Relaxed structures from a DFT study of As on Al's site in MgAl2O4 (Fd-3m)

They can include metastable forms and reference structures, such as a clean host or a free molecule. Learned potentials proposed many of the starting structures, and made any amorphous part.

A periodic cell (Al23AsMg12O48, charge +2), relaxed in r2SCAN:
84
Lattice="-8.0847 -4.0424 4.0424 -4.0424 4.0424 8.0847 -4.0424 8.0847 -4.0424" pbc="T T T"
Al -4.045 6.109 -1.977
O -5.93 6.168 -1.915
O -10.004 3.931 -0.094
O -4.14 6.159 -0.111
O -5.943 7.968 -0.112
Al -2.019 2.019 0.008
Al -8.078 4.042 -0.004
Al -6.061 6.063 -0.001
O -3.925 1.914 0.106
O -6.18 4.159 0.111
O -7.982 5.968 0.111
Mg -7.048 1.004 1.013
Mg -11.111 5.087 1.014
Mg -7.039 9.128 0.976
O -3.923 0.107 1.907
O -10.244 1.878 1.881
O -2.128 1.91 1.911
O -7.988 4.153 1.922
O -6.193 5.959 1.914
Al -2.025 0.01 2.015
Al -4.04 2.021 2.021
Al -6.056 4.032 2.027
Al -8.079 6.018 1.977
O -8.197 -0.099 2.117
Al -10.059 -0.011 2.066
O -5.952 2.132 2.131
O -12.219 3.932 2.12
O -4.157 3.935 2.136
O -9.964 6.207 2.161
O -8.161 8.008 2.202
Mg -5.053 -1.004 3.007
Mg -9.097 2.998 3.028
Mg -5.017 7.041 2.998
O -8.194 -1.895 3.931
O -10.008 -0.099 3.928
O -4.156 2.128 3.935
O -5.958 3.932 3.934
Al -8.083 0 4.042
Al -6.061 2.024 4.034
Al -12.129 4.042 4.046
Al -4.04 4.042 4.043
Al -10.148 6.019 4.046
O -8.163 6.245 3.962
O -9.924 8.008 3.964
As -8.083 8.084 4.043
O -10.203 4.154 4.136
O -12.014 5.968 4.142
O -6.243 8.162 4.12
O -8.003 9.924 4.123
O -6.157 0.099 4.157
O -7.971 1.895 4.153
Mg -11.112 1.004 5.077
Mg -7.041 5.028 5.084
Mg -11.149 9.128 5.086
O -12.013 4.159 5.945
O -10.21 5.959 5.931
O -8.005 8.162 5.883
Al -6.106 0.011 6.018
O -7.968 0.099 5.967
O -6.168 1.892 5.957
O -3.933 4.153 5.961
Al -8.091 2.024 6.063
Al -10.097 4.033 6.069
Al -12.125 6.064 6.063
O -9.994 2.132 6.173
O -8.19 3.932 6.166
O -14.04 6.168 6.195
O -5.955 6.193 6.17
O -12.237 7.968 6.182
Mg -5.082 3.056 7.043
Mg -9.117 -1.004 7.071
Mg -9.127 7.041 7.108
O -8.189 2.129 7.969
O -9.99 3.935 7.967
O -12.236 6.159 7.984
Al -10.104 2.021 8.085
Al -8.083 4.043 8.084
Al -14.102 6.109 8.08
O -10.218 0.107 8.201
O -12.018 1.914 8.2
O -6.165 4.153 8.192
O -10.213 1.91 9.996
Al -10.11 0.01 10.1
Al -12.116 2.019 10.105

A periodic cell (Al23AsMg12O48), relaxed in r2SCAN:
84
Lattice="-8.0847 -4.0424 4.0424 -4.0424 4.0424 8.0847 -4.0424 8.0847 -4.0424" pbc="T T T"
Al -4.01 6.108 -1.96
Al -6.071 8.079 -2.012
O -5.936 6.163 -1.912
O -9.963 3.951 -0.114
O -4.167 6.191 -0.063
O -5.979 7.96 -0.102
Al -2.027 2.015 0.009
Al -8.062 4.036 -0.022
Al -6.068 6.058 0.006
O -3.937 1.902 0.119
O -6.159 4.155 0.114
O -7.97 5.923 0.076
Mg -7.082 1.004 1.02
Mg -11.15 5.005 0.989
Mg -7.073 9.104 1.001
O -3.939 0.099 1.919
O -2.14 1.905 1.922
O -7.97 4.122 1.881
O -6.201 5.952 1.925
O -10.18 1.944 1.958
Al -4.047 2.015 2.027
Al -6.066 4.036 2.025
Al -8.128 6.008 1.972
O -8.261 7.905 1.957
Al -10.064 0.031 2.074
O -5.955 2.125 2.134
O -4.156 3.931 2.136
O -10.042 6.127 2.096
O -8.175 -0.117 2.16
O -12.252 3.951 2.175
Mg -5.06 -1.017 3.041
Mg -5.042 7.053 3.031
Mg -9.073 3.066 3.065
O -8.207 -1.931 3.931
O -4.159 2.129 3.935
O -5.954 3.925 3.939
O -8.262 5.99 3.876
O -10.182 7.905 3.876
O -9.978 -0.117 3.964
Al -8.09 -0.006 4.048
Al -6.068 2.014 4.046
Al -4.043 4.037 4.045
Al -10.166 6.008 4.011
As -8.091 8.08 4.047
O -6.202 0.104 4.133
Al -12.16 4.036 4.076
O -7.973 1.919 4.165
O -10.257 4.122 4.169
O -12.063 5.923 4.168
O -6.002 8.251 4.22
O -7.915 10.173 4.223
Mg -11.119 1.004 5.056
Mg -7.069 5.029 5.069
Mg -11.137 9.104 5.065
O -8.006 0.104 5.936
O -10.214 5.952 5.937
Al -6.116 -0.045 6.022
O -6.173 1.885 5.966
O -3.938 4.148 5.955
O -12.024 4.155 5.98
Al -8.092 2.014 6.07
Al -10.114 4.036 6.072
Al -12.132 6.058 6.07
Al -14.151 8.079 6.067
O -7.918 8.251 6.137
O -10.005 2.125 6.184
O -8.199 3.925 6.185
O -14.05 6.163 6.202
O -5.965 6.187 6.174
O -12.239 7.96 6.16
Mg -9.097 -1.017 7.078
Mg -5.068 3.043 7.07
Mg -9.107 7.053 7.096
O -8.203 2.129 7.979
O -10.002 3.931 7.982
O -12.201 6.191 7.972
Al -10.111 2.015 8.091
Al -8.094 4.037 8.095
Al -14.098 6.108 8.128
O -10.219 0.099 8.2
O -12.019 1.902 8.202
O -6.183 4.148 8.201
O -10.217 1.905 9.998
Al -12.129 2.015 10.111

A periodic cell (Al23AsMg12O48, charge -2), relaxed in r2SCAN:
84
Lattice="-8.0847 -4.0424 4.0424 -4.0424 4.0424 8.0847 -4.0424 8.0847 -4.0424" pbc="T T T"
O -5.93 6.205 -1.929
Al -3.965 6.235 -1.938
O -9.8 4.074 -0.199
Al -7.963 4.036 -0.12
Al -2.032 2.017 -0.012
O -6.07 4.156 0.05
O -7.918 5.906 0.034
Al -6.068 6.058 0.008
O -4.219 6.211 -0.018
O -6.067 7.961 -0.035
O -3.942 1.909 0.099
Mg -11.238 4.793 0.901
Mg -7.097 1.031 1.015
Mg -7.143 9.083 1.11
O -7.885 4 1.717
O -3.953 0.103 1.917
O -2.165 1.921 1.915
Al -8.174 5.882 1.95
O -6.207 5.91 1.942
O -8.291 7.744 1.929
Al -4.046 2.014 2.027
Al -6.044 4.018 1.993
O -10.138 6.033 1.998
Al -10.162 7.945 1.976
Al -2.05 0.012 2.063
Al -10.065 0.127 2.075
O -10.078 2.036 2.057
O -5.928 2.108 2.139
O -4.141 3.924 2.138
O -8.169 -0.113 2.162
O -12.337 4.074 2.339
Mg -5.056 -1.045 3.055
Mg -5.152 7.077 3.102
Mg -8.984 3.281 3.154
O -8.462 5.335 3.674
O -10.224 7.742 3.839
O -8.219 -1.946 3.918
O -5.95 3.919 3.943
O -9.974 -0.112 3.97
Al -8.091 -0.006 4.046
O -4.153 2.12 3.954
Al -10.185 5.884 3.967
As -8.097 8.083 4.047
O -6.207 0.098 4.123
Al -6.064 2.011 4.066
Al -4.053 4.035 4.055
O -7.961 1.934 4.176
Al -12.257 4.037 4.176
O -12.107 5.903 4.223
O -5.976 8.417 4.246
O -10.42 4.002 4.253
O -7.71 10.83 4.428
Mg -11.124 1.031 5.04
Mg -7.131 5.107 5.008
Mg -11.028 9.082 4.994
O -8.015 0.099 5.929
O -10.195 5.911 5.931
O -6.153 1.845 5.985
O -3.944 4.152 5.951
Al -8.074 2.011 6.074
Al -10.144 4.019 6.094
O -12.086 4.155 6.07
Al -12.131 6.058 6.071
O -12.173 7.961 6.072
O -10 2.109 6.21
O -8.194 3.917 6.189
O -14.068 6.206 6.209
O -5.987 6.226 6.151
O -7.884 8.419 6.176
Mg -9.033 7.078 6.987
Mg -9.08 -1.044 7.083
Mg -5.003 2.952 7.137
O -12.158 6.209 7.92
O -8.185 2.119 7.985
O -9.999 3.925 7.997
Al -10.112 2.015 8.091
Al -8.083 4.035 8.086
O -10.222 0.104 8.185
O -12.041 1.91 8.196
O -6.187 4.151 8.195
Al -14.076 6.235 8.175
O -10.224 1.921 9.972
Al -10.077 0.012 10.088
Al -12.151 2.017 10.106

A periodic cell (Al23AsMg12O48, charge -4), relaxed in r2SCAN:
84
Lattice="-8.0847 -4.0424 4.0424 -4.0424 4.0424 8.0847 -4.0424 8.0847 -4.0424" pbc="T T T"
Al -6.077 8.072 -1.964
O -5.901 6.183 -1.938
Al -3.935 6.175 -1.932
O -3.772 4.364 -1.785
O -9.796 4.079 -0.194
Al -7.939 4.04 -0.129
O -6.056 7.943 -0.053
Al -2.017 2.001 0.007
O -6.045 4.103 0.026
O -7.864 5.85 -0.018
Al -6.03 6.022 -0.01
O -4.199 6.231 -0.001
O -3.926 1.898 0.118
Mg -11.244 4.744 0.913
Mg -7.176 1.016 1.012
Mg -7.092 9.037 1.196
O -8.498 7.653 1.577
O -7.871 4.009 1.725
O -3.946 0.091 1.936
O -2.15 1.904 1.934
O -6.128 5.809 1.858
Al -8.124 5.899 1.946
Al -6.022 3.982 1.955
O -10.206 5.967 2.021
Al -10.217 7.918 1.989
Al -10.072 0.165 2.138
Al -4.033 1.993 2.054
O -10.091 2.121 2.117
O -5.928 2.091 2.133
O -4.113 3.895 2.143
O -8.146 -0.127 2.243
O -12.337 4.04 2.333
Mg -5.229 7.13 3.057
Mg -5.034 -1.009 3.174
Mg -8.991 3.349 3.164
As -7.485 8.08 3.448
O -8.464 5.393 3.685
O -10.339 7.765 3.778
O -8.22 -1.979 3.942
O -5.935 3.916 3.936
Al -10.19 5.953 3.943
O -9.952 -0.125 4.023
O -4.143 2.113 3.977
Al -8.107 0.007 4.066
O -6.292 0.139 4.098
Al -6.073 2.012 4.073
Al -4.043 4.043 4.058
O -7.981 1.99 4.186
Al -12.243 4.041 4.169
O -12.119 5.893 4.215
O -10.41 4.042 4.265
O -7.718 10.772 4.428
Mg -11.129 1.032 5.039
Mg -7.099 5.145 4.975
Mg -10.991 9.083 4.962
O -8.061 0.13 5.914
O -3.923 4.173 5.95
O -10.181 5.944 5.913
O -6.179 1.878 5.982
Al -12.112 6.099 6.048
Al -8.082 2.044 6.069
Al -10.153 4.056 6.089
O -12.064 4.181 6.07
O -12.141 8.015 6.063
O -10.009 2.141 6.209
O -8.193 3.957 6.192
O -5.976 6.209 6.185
O -13.978 6.317 6.15
Mg -8.989 7.084 6.955
Mg -9.064 -1.028 7.1
Mg -4.964 2.934 7.107
O -12.104 6.267 7.889
O -8.191 2.146 7.981
O -10.005 3.954 8.002
Al -10.123 2.052 8.094
Al -8.081 4.043 8.095
O -10.212 0.15 8.174
O -12.048 1.934 8.199
O -6.179 4.129 8.204
Al -14.058 6.238 8.152
O -13.743 4.467 8.493
O -10.204 1.958 9.991
Al -10.028 0.061 10.083
Al -12.146 2.036 10.124

A periodic cell (Al23AsMg12O48, charge -3, atomic moments summing to 0.6 μB), relaxed in r2SCAN:
84
Lattice="-8.0847 -4.0424 4.0424 -4.0424 4.0424 8.0847 -4.0424 8.0847 -4.0424" pbc="T T T"
O -5.953 6.259 -1.879
Al -3.95 6.252 -1.924
O -3.7 4.455 -1.662
O -9.798 4.044 -0.215
Al -7.966 4.037 -0.116
Al -2.012 2.025 -0.02
O -6.067 4.163 0.043
O -7.919 5.906 0.025
Al -6.075 6.078 0.011
O -4.232 6.256 0.016
O -6.072 7.988 -0.031
O -3.932 1.918 0.082
Mg -11.223 4.754 0.877
Mg -7.084 1.031 1
Mg -7.165 9.066 1.13
O -7.869 4.03 1.716
O -3.954 0.123 1.907
O -2.151 1.934 1.913
Al -8.174 5.937 1.944
O -6.208 5.928 1.942
O -10.123 5.977 1.947
O -8.337 7.771 1.909
Al -10.15 7.918 1.928
Al -4.039 2.03 2.01
O -10.03 2.094 2.04
Al -6.04 4.038 1.976
Al -2.05 0.032 2.079
Al -10.013 0.153 2.065
O -5.921 2.124 2.122
O -4.132 3.936 2.122
O -8.129 -0.12 2.16
O -12.328 4.069 2.326
Mg -5.042 -1.043 3.043
Mg -8.96 3.318 3.139
Mg -5.171 7.092 3.125
O -8.44 5.391 3.667
O -10.469 7.662 3.7
O -8.196 -1.973 3.901
O -4.148 2.127 3.941
O -5.94 3.936 3.933
O -9.91 -0.124 3.977
Al -8.069 -0.007 4.024
Al -6.055 2.026 4.049
Al -4.042 4.035 4.043
Al -10.2 5.865 3.953
O -6.204 0.108 4.087
O -7.942 1.959 4.155
Al -12.264 4.037 4.183
O -10.407 4.005 4.244
O -12.142 5.86 4.234
O -5.952 8.387 4.294
O -7.705 10.768 4.402
As -8.579 8.078 4.531
Mg -11.12 1.018 4.981
Mg -7.138 5.112 5.02
Mg -10.975 9.067 4.999
O -8.02 0.111 5.865
O -3.933 4.136 5.942
O -6.15 1.86 5.961
O -10.244 5.858 5.953
Al -14.103 8.078 6.041
Al -8.065 2.005 6.056
Al -10.163 3.999 6.093
O -12.094 4.127 6.075
Al -12.136 6.037 6.076
O -5.963 6.212 6.149
O -12.169 7.951 6.07
O -9.997 2.096 6.194
O -8.197 3.914 6.184
O -14.068 6.189 6.211
Mg -9.037 7.093 6.931
Mg -9.021 -1.031 7.078
Mg -5.019 2.953 7.143
O -12.15 6.211 7.92
O -8.167 2.112 7.976
O -9.99 3.906 7.997
Al -10.094 1.999 8.082
Al -8.075 4.036 8.077
O -10.206 0.094 8.176
O -12.025 1.902 8.192
O -6.182 4.159 8.197
Al -14.069 6.179 8.177
O -10.206 1.906 9.964
Al -12.135 2.004 10.099

A periodic cell (Al23AsMg12O48, charge -1, atomic moments summing to 0.7 μB), relaxed in r2SCAN:
84
Lattice="-8.0847 -4.0424 4.0424 -4.0424 4.0424 8.0847 -4.0424 8.0847 -4.0424" pbc="T T T"
Al -3.985 6.18 -1.952
O -5.937 6.189 -1.921
O -9.877 4.02 -0.157
Al -8.012 4.036 -0.072
O -6.023 7.962 -0.069
Al -2.036 2.024 -0.003
Al -6.069 6.058 0.006
O -4.195 6.202 -0.043
O -3.944 1.909 0.11
O -6.114 4.153 0.081
O -7.942 5.913 0.055
Mg -11.2 4.902 0.938
Mg -7.09 1.02 1.015
Mg -7.107 9.09 1.059
O -7.927 4.053 1.793
O -3.947 0.104 1.919
O -2.154 1.915 1.917
O -6.2 5.926 1.932
O -8.272 7.812 1.948
Al -2.041 0.005 2.046
O -10.123 1.996 2.015
Al -4.047 2.015 2.028
Al -6.054 4.025 2.008
Al -8.152 5.935 1.964
O -10.099 6.077 2.039
Al -10.155 7.985 1.982
Al -10.066 0.087 2.072
O -5.941 2.115 2.139
O -4.147 3.927 2.136
O -8.173 -0.11 2.162
O -12.295 4.02 2.261
Mg -5.056 -1.032 3.049
Mg -9.021 3.171 3.116
Mg -5.1 7.066 3.065
O -8.374 5.619 3.764
O -8.219 -1.937 3.92
O -4.151 2.122 3.945
O -5.946 3.912 3.943
O -10.19 7.812 3.866
O -9.977 -0.11 3.966
Al -8.09 -0.006 4.049
Al -4.045 4.037 4.047
Al -10.174 5.935 3.986
As -8.089 8.078 4.049
O -6.203 0.098 4.131
Al -6.06 2.006 4.058
Al -12.21 4.036 4.126
O -7.961 1.925 4.178
O -10.345 4.052 4.211
O -12.083 5.913 4.196
O -5.99 8.345 4.23
O -7.806 10.537 4.332
Mg -11.123 1.021 5.048
Mg -11.079 9.09 5.031
Mg -7.088 5.043 5.05
O -8.007 0.098 5.936
O -3.941 4.161 5.947
O -10.205 5.926 5.938
O -6.155 1.858 5.984
O -12.057 4.153 6.024
Al -8.08 2.006 6.079
Al -10.13 4.025 6.084
Al -12.132 6.058 6.07
O -12.207 7.962 6.115
O -7.908 8.345 6.148
O -10 2.115 6.198
O -8.195 3.912 6.193
O -14.058 6.189 6.201
O -5.983 6.215 6.156
Mg -9.073 7.066 7.038
Mg -9.089 -1.032 7.082
Mg -5.049 3.03 7.089
O -12.181 6.202 7.943
O -8.193 2.121 7.987
O -10.002 3.927 7.992
Al -10.111 2.015 8.091
Al -8.092 4.037 8.094
O -10.22 0.104 8.191
O -12.029 1.909 8.195
O -6.192 4.161 8.197
Al -14.09 6.18 8.153
O -10.222 1.915 9.984
Al -10.092 0.005 10.097
Al -12.142 2.024 10.103

A periodic cell (Al23AsMg12O48, charge +1, atomic moments summing to 0.9 μB), relaxed in r2SCAN:
84
Lattice="-8.0847 -4.0424 4.0424 -4.0424 4.0424 8.0847 -4.0424 8.0847 -4.0424" pbc="T T T"
Al -4.024 6.109 -1.972
O -5.93 6.169 -1.916
O -9.984 3.944 -0.107
O -4.149 6.178 -0.09
O -5.954 7.967 -0.112
Al -2.02 2.02 0.005
Al -8.07 4.042 -0.013
Al -6.062 6.064 0
O -3.928 1.91 0.111
O -6.169 4.16 0.111
O -7.974 5.949 0.089
Mg -7.06 1.007 1.014
Mg -11.127 5.054 0.998
Mg -7.049 9.121 0.981
O -3.927 0.107 1.91
O -10.207 1.916 1.917
O -2.131 1.91 1.913
O -7.976 4.141 1.901
O -6.193 5.959 1.916
Al -2.022 0.004 2.018
Al -4.04 2.021 2.021
Al -6.058 4.038 2.024
Al -8.1 6.018 1.972
O -8.181 -0.105 2.135
Al -10.059 0.014 2.066
O -5.949 2.132 2.129
O -12.232 3.944 2.141
O -4.153 3.936 2.132
O -10 6.169 2.125
O -8.21 7.958 2.061
Mg -5.054 -1.007 3.019
Mg -9.081 3.031 3.044
Mg -5.022 7.049 3.008
O -8.198 -1.908 3.927
O -9.99 -0.105 3.943
O -4.153 2.133 3.931
O -5.951 3.931 3.934
O -8.212 6.104 3.913
O -10.063 7.958 3.915
Al -8.083 0 4.042
Al -6.06 2.022 4.037
Al -4.038 4.042 4.04
Al -10.153 6.018 4.025
As -8.083 8.085 4.042
O -6.176 0.105 4.141
Al -12.138 4.042 4.055
O -10.224 4.141 4.149
O -7.968 1.909 4.157
O -12.035 5.949 4.151
O -6.102 8.212 4.169
O -7.953 10.065 4.171
Mg -11.111 1.007 5.065
Mg -7.049 5.03 5.076
Mg -11.144 9.121 5.076
O -7.984 0.105 5.949
O -10.209 5.959 5.932
Al -6.106 -0.014 6.018
O -6.168 1.892 5.957
O -12.014 4.16 5.956
O -3.932 4.154 5.953
O -7.955 8.212 6.023
Al -8.088 2.022 6.064
Al -10.101 4.038 6.066
Al -12.125 6.064 6.063
O -9.995 2.132 6.175
O -8.191 3.931 6.173
O -14.041 6.169 6.194
O -5.955 6.193 6.17
O -12.236 7.967 6.171
Mg -9.106 -1.007 7.071
Mg -5.074 3.055 7.051
Mg -9.116 7.049 7.103
O -8.194 2.133 7.972
O -9.992 3.936 7.972
O -12.215 6.177 7.976
Al -10.104 2.021 8.085
Al -8.085 4.042 8.087
Al -14.097 6.109 8.101
O -10.215 0.107 8.198
O -12.014 1.91 8.197
O -6.171 4.154 8.193
O -10.212 1.91 9.994
Al -10.106 0.004 10.103
Al -12.12 2.02 10.105

A periodic cell (Al23AsMg12O48, charge -4), relaxed in r2SCAN:
84
Lattice="-8.0847 -4.0424 4.0424 -4.0424 4.0424 8.0847 -4.0424 8.0847 -4.0424" pbc="T T T"
Al -3.907 6.184 -1.982
Al -6.048 8.092 -1.988
O -5.896 6.184 -1.95
O -3.636 4.418 -1.75
O -9.863 4.015 -0.179
Al -7.961 4.048 -0.138
O -6.027 7.945 -0.097
Al -1.945 2.028 0.034
O -6.031 4.149 -0.006
O -7.9 5.891 -0.03
Al -6.029 6.039 -0.037
O -4.185 6.222 -0.039
O -3.884 1.922 0.12
Mg -7.2 1.024 0.974
Mg -11.136 4.869 0.969
Mg -7.102 9.075 1.064
O -7.854 4.054 1.692
O -8.314 7.807 1.759
O -3.917 0.127 1.926
O -2.093 1.939 1.948
Al -6.023 4.033 1.941
O -6.18 5.921 1.874
Al -8.141 5.989 1.898
Al -4.009 2.039 2.018
O -10.087 6.078 1.989
Al -10.105 8.01 2.002
Al -9.928 0.144 2.109
O -5.917 2.126 2.105
O -10.051 2.178 2.054
O -4.113 3.946 2.117
O -12.273 4.002 2.248
O -8.038 -0.134 2.27
Mg -5.034 -0.981 3.088
Mg -8.953 3.376 3.142
Mg -5.278 7.078 3.203
O -8.435 5.397 3.608
O -10.631 7.768 3.709
O -4.127 2.154 3.933
O -5.912 3.953 3.925
O -8.12 -1.949 4.003
O -9.882 -0.105 3.999
Al -6.047 2.054 4.042
Al -4.018 4.064 4.039
Al -10.181 6.006 4.026
Al -8.029 0.021 4.073
O -6.189 0.171 4.125
O -7.929 2.027 4.158
Al -12.217 4.007 4.156
O -12.158 5.825 4.23
O -10.382 4.051 4.262
O -7.778 10.4 4.301
As -7.97 7.322 4.575
Mg -11.09 1.033 5.004
Mg -11.028 9.072 4.997
Mg -7.064 5.12 5.09
O -8.039 0.2 5.856
O -6.134 1.92 5.983
O -3.876 4.137 5.956
O -10.317 5.864 5.988
Al -14.095 8.077 6.048
Al -8.064 2.054 6.061
Al -10.191 4.019 6.109
O -12.132 4.081 6.063
Al -12.164 6.013 6.077
O -12.212 7.974 6.067
O -9.999 2.13 6.211
O -8.197 3.936 6.208
O -14.052 6.175 6.209
O -5.794 6.123 6.283
Mg -8.97 7.032 6.879
Mg -8.912 -0.962 7.115
Mg -4.988 3.016 7.116
O -12.108 6.299 7.887
O -8.177 2.159 7.993
O -10.001 3.937 8.018
Al -10.092 2.032 8.101
Al -8.074 4.062 8.094
O -10.184 0.117 8.179
O -12.003 1.912 8.223
O -6.149 4.149 8.228
Al -14.05 6.171 8.19
O -13.583 4.465 8.468
O -10.169 1.918 10
Al -12.063 2.011 10.166

A periodic cell (Al23AsMg12O48, charge -4), relaxed in r2SCAN:
84
Lattice="-8.0847 -4.0424 4.0424 -4.0424 4.0424 8.0847 -4.0424 8.0847 -4.0424" pbc="T T T"
Al -3.943 6.218 -1.95
Al -6.08 8.102 -1.976
O -5.925 6.205 -1.932
O -3.653 4.452 -1.653
O -9.85 4.018 -0.208
Al -7.984 4.042 -0.137
O -6.082 7.948 -0.071
Al -1.983 2.039 0.008
O -6.071 4.159 0.023
O -7.928 5.892 -0.022
Al -6.075 6.05 -0.023
O -4.232 6.223 -0.001
O -3.914 1.925 0.106
Mg -11.213 4.786 0.899
Mg -7.161 1.025 0.977
Mg -7.161 9.063 1.096
O -7.884 4.049 1.701
O -8.36 7.783 1.83
O -3.94 0.134 1.917
O -2.118 1.947 1.937
O -6.227 5.933 1.907
O -10.136 6.018 1.893
Al -8.207 5.962 1.897
Al -4.027 2.045 2.015
O -10.068 2.154 2.039
Al -6.056 4.047 1.964
Al -9.962 0.132 2.083
O -5.931 2.137 2.109
O -4.14 3.95 2.122
O -8.066 -0.13 2.226
O -12.313 4.027 2.29
Mg -5.052 -1.007 3.056
Mg -8.987 3.363 3.132
Mg -5.239 7.068 3.169
O -8.532 5.424 3.606
O -10.731 7.639 3.62
O -8.17 -1.966 3.944
O -4.156 2.156 3.938
O -5.954 3.98 3.932
O -9.9 -0.109 3.981
Al -8.056 0.024 4.033
Al -6.07 2.06 4.042
Al -4.041 4.063 4.038
Al -10.269 5.914 3.992
O -6.205 0.157 4.092
O -7.945 2.023 4.135
Al -12.273 3.993 4.181
O -10.428 4.007 4.257
O -12.216 5.792 4.259
O -7.779 10.572 4.343
As -8.24 7.632 4.718
Mg -11.107 1.021 4.995
Mg -7.203 5.258 5.028
Mg -10.897 8.97 4.966
O -8.069 0.195 5.812
O -3.905 4.142 5.943
Al -6.12 -0.131 5.989
O -6.154 1.896 5.971
Al -8.07 2.047 6.047
O -10.34 5.82 5.993
Al -14.097 8.069 6.034
Al -10.204 3.994 6.107
O -12.142 4.066 6.075
Al -12.183 5.999 6.091
O -12.196 7.954 6.056
O -10.003 2.116 6.207
O -8.208 3.944 6.188
O -14.082 6.166 6.216
O -5.875 6.179 6.207
Mg -9.058 7.04 6.92
Mg -8.892 -0.97 7.113
Mg -5.027 3.017 7.102
O -12.13 6.273 7.906
O -8.151 2.128 7.984
O -9.994 3.912 8.016
Al -10.079 2.004 8.096
Al -8.076 4.046 8.084
O -10.195 0.099 8.173
O -12.011 1.907 8.206
O -6.171 4.169 8.213
Al -14.072 6.172 8.185
O -13.691 4.427 8.421
O -10.192 1.904 9.981
Al -12.101 2.011 10.13
